Relaxed structures: WMoN2

The Mo and W atoms of WMoN2 were arranged in different patterns on the sites that they share. All patterns used one cell of 16 atoms with 8 of these sites, and the atoms and the lattice relaxed.

WMoN2 (P3m1), P3m1 order with 12% unlike pairs, relaxed in PBE (Quantum ESPRESSO):
{"group": "P3m1", "cell": {"a": 2.859, "c": 11.506}, "sites": [["Mo", "1a", 0, 0, 0.5025], ["Mo", "1a", 0, 0, 0.7484], ["N", "1b", "1/3", "2/3", 0.6281], ["N", "1b", "1/3", "2/3", 0.871], ["N", "1c", "2/3", "1/3", 0.1314], ["N", "1c", "2/3", "1/3", 0.3693], ["W", "1a", 0, 0, 0.2514], ["W", "1a", 0, 0, 0.9979]]}

WMoN2 (P-6m2), relaxed in PBE (Quantum ESPRESSO):
{"group": "P-6m2", "cell": {"a": 2.859, "c": 23.01}, "sites": [["Mo", "2g", 0, 0, 0.1255], ["Mo", "2g", 0, 0, 0.2485], ["N", "2h", "1/3", "2/3", 0.1884], ["N", "2h", "1/3", "2/3", 0.3099], ["N", "2i", "2/3", "1/3", 0.0591], ["N", "2i", "2/3", "1/3", 0.44], ["W", "1a", 0, 0, 0], ["W", "1b", 0, 0, 0.5], ["W", "2g", 0, 0, 0.3732]]}

WMoN2 (P3m1), P3m1 order with 6% unlike pairs, relaxed in PBE (Quantum ESPRESSO):
{"group": "P3m1", "cell": {"a": 2.859, "c": 23.005}, "sites": [["Mo", "1a", 0, 0, 0.1271], ["Mo", "1a", 0, 0, 0.2507], ["Mo", "1a", 0, 0, 0.3744], ["Mo", "1a", 0, 0, 0.4975], ["N", "1b", "1/3", "2/3", 0.3147], ["N", "1b", "1/3", "2/3", 0.4347], ["N", "1b", "1/3", "2/3", 0.8151], ["N", "1b", "1/3", "2/3", 0.9354], ["N", "1c", "2/3", "1/3", 0.0655], ["N", "1c", "2/3", "1/3", 0.1866], ["N", "1c", "2/3", "1/3", 0.5643], ["N", "1c", "2/3", "1/3", 0.6837], ["W", "1a", 0, 0, 0.0024], ["W", "1a", 0, 0, 0.6231], ["W", "1a", 0, 0, 0.7493], ["W", "1a", 0, 0, 0.8755]]}
